Crystal record: Mg2Ge2P3N (C2)

This crystal was built from MgGeP2 (I-42d) by replacing 25% of the P by N in an ordered pattern.

Structure relaxed by r2SCAN in the program VASP. Also run on that structure: the hybrid HSE06 (VASP). Relaxed separately: PBEsol (VASP).

Computing times, on virtual CPUs of a shared Intel Xeon server
Method | k-points | One run
r2SCAN (VASP) | 6×6×6 | 5.5 min on 2 CPUs
PBEsol (VASP) | 6×6×6 | 3.9 min on 1 CPU
HSE06 (VASP) | 3×3×3 | 6.5 min on 8 CPUs
One run is the wall time to compute the 8-atom cell from scratch, at fixed geometry with those k-points, plus any analysis of its bands, orbitals and charges, which differs between methods. Semilocal runs correct the energies, forces and stresses of HSE06 (VASP) for a coarse k-mesh, and a single run's time leaves them out.

The formation energy's elemental references include orthorhombic P. The thermal expansion is from quasi-harmonic theory to first order, for the perfect crystal. Against 74 measured crystals, r2SCAN's mean coefficient was typically 10% off, and one time in ten 30% or more. PBEsol's was no worse, at 9% and 21%. The phonons were computed in supercells, with k-meshes of their own. The learned potential's expansion is only a rough guide: typically 10% off PBEsol's, and at times a third or more. The HSE06 k-mesh is coarse, which can put its gap about 0.05 eV off.

data_Mg2Ge2P3N
_symmetry_space_group_name_H-M 'C2'
_symmetry_Int_Tables_number 5
_cell_length_a 11.153
_cell_length_b 5.542
_cell_length_c 5.466
_cell_angle_alpha 90
_cell_angle_beta 116.98
_cell_angle_gamma 90
loop_
_atom_site_label
_atom_site_fract_x
_atom_site_fract_y
_atom_site_fract_z
Mg1 0.3938 0.417 0.1762
N1 0 0.1613 0.5
P1 0.2526 0.1181 0.272
P2 0 0.579 0
Ge1 0.115 0.3448 0.3942

Method | Band gap (eV) | Formation energy (eV/atom) | Volume per atom (Å³) | Mean linear thermal expansion coefficient at 300 K (10⁻⁶/K)
r2SCAN | 1.37 | −0.409 | 18.82 | 4.39
HSE06 | 1.78 | n/a | n/a | n/a
PBEsol | 0.90 | −0.332 | 18.73 | 3.40

In r2SCAN the gap is nearly direct; the valence edge is mainly P p.

At 0 K, r2SCAN finds no imaginary vibration at the zone centre. Its r2SCAN energy of mixing from MgGeP2 and MgGeN2 in the I-42d structure is +80 meV/atom.